Relaxed structures: TaNb2WS8

One point defect at a time was put into TaNb2WS8: S vacancy (site 3 of 4); Ta vacancy. The perfect cell has 48 atoms. Its lattice was held, and the atoms relaxed.

TaNb2WS8 (P-6m2), relaxed in r2SCAN+D3(BJ):
{"group": "P-6m2", "cell": {"a": 3.288, "c": 24.545}, "sites": [["Nb", "2g", 0, 0, 0.2505], ["S", "2g", 0, 0, 0.0636], ["S", "2g", 0, 0, 0.4381], ["S", "2h", "1/3", "2/3", 0.1868], ["S", "2h", "1/3", "2/3", 0.3144], ["Ta", "1c", "1/3", "2/3", 0], ["W", "1d", "1/3", "2/3", 0.5]]}

TaNb2WS8 (P-6m2), relaxed in rVV10:
{"group": "P-6m2", "cell": {"a": 3.33, "c": 24.699}, "sites": [["Nb", "2g", 0, 0, 0.2506], ["S", "2g", 0, 0, 0.0642], ["S", "2g", 0, 0, 0.4375], ["S", "2i", "2/3", "1/3", 0.1864], ["S", "2i", "2/3", "1/3", 0.315], ["Ta", "1e", "2/3", "1/3", 0], ["W", "1f", "2/3", "1/3", 0.5]]}

A neutral S vacancy (site 3 of 4) in TaNb2WS8 (P-6m2), 48-atom cell, relaxed in rVV10:
{"group": "P3m1", "cell": {"a": 6.66, "c": 24.699}, "sites": [["Nb", "1b", "1/3", "2/3", 0.2502], ["Nb", "1b", "1/3", "2/3", 0.7482], ["Nb", "3d", 0.3332, 0.1666, 0.2502], ["Nb", "3d", 0.3646, 0.1823, 0.7489], ["S", "1a", 0, 0, 0.186], ["S", "1a", 0, 0, 0.3147], ["S", "1a", 0, 0, 0.7019], ["S", "1b", "1/3", "2/3", 0.0633], ["S", "1b", "1/3", "2/3", 0.4372], ["S", "1b", "1/3", "2/3", 0.5622], ["S", "1b", "1/3", "2/3", 0.9362], ["S", "3d", 0.0043, 0.5022, 0.8148], ["S", "3d", 0.3322, 0.1661, 0.9354], ["S", "3d", 0.3326, 0.1663, 0.0642], ["S", "3d", 0.3326, 0.1663, 0.5623], ["S", "3d", 0.3336, 0.1668, 0.4371], ["S", "3d", 0.5, 0, 0.186], ["S", "3d", 0.5, 0, 0.3146], ["S", "3d", 0.5005, 0.0011, 0.6825], ["Ta", "1a", 0, 0, 0], ["Ta", "3d", 0.5018, 0.0036, 0.9999], ["W", "1a", 0, 0, 0.4995], ["W", "3d", 0, 0.5, 0.4998]]}

A neutral Ta vacancy in TaNb2WS8 (P-6m2), 48-atom cell, relaxed in r2SCAN+D3(BJ):
{"group": "P-6m2", "cell": {"a": 6.576, "c": 24.545}, "sites": [["Nb", "2h", "1/3", "2/3", 0.2507], ["Nb", "6n", 0.3324, 0.1662, 0.2504], ["S", "2g", 0, 0, 0.1864], ["S", "2g", 0, 0, 0.3145], ["S", "2h", "1/3", "2/3", 0.0621], ["S", "2h", "1/3", "2/3", 0.4381], ["S", "6n", 0.0002, 0.5001, 0.1869], ["S", "6n", 0.3333, 0.1667, 0.4381], ["S", "6n", 0.3443, 0.1721, 0.0638], ["S", "6n", 0.5003, 0.0006, 0.3144], ["Ta", "3j", 0.5061, 0.0123, 0], ["W", "1b", 0, 0, 0.5], ["W", "3k", 0, 0.5, 0.5]]}

A neutral Ta vacancy in TaNb2WS8 (P-6m2), 48-atom cell, relaxed in rVV10:
{"group": "P-6m2", "cell": {"a": 6.66, "c": 24.699}, "sites": [["Nb", "2h", "1/3", "2/3", 0.2507], ["Nb", "6n", 0.3331, 0.1666, 0.2503], ["S", "2g", 0, 0, 0.1859], ["S", "2g", 0, 0, 0.3148], ["S", "2h", "1/3", "2/3", 0.0625], ["S", "2h", "1/3", "2/3", 0.4375], ["S", "6n", 0.0005, 0.5003, 0.1863], ["S", "6n", 0.3333, 0.1666, 0.4375], ["S", "6n", 0.3431, 0.1716, 0.0643], ["S", "6n", 0.5003, 0.0005, 0.3149], ["Ta", "3j", 0.5062, 0.0123, 0], ["W", "1b", 0, 0, 0.5], ["W", "3k", 0.5, 0, 0.5]]}
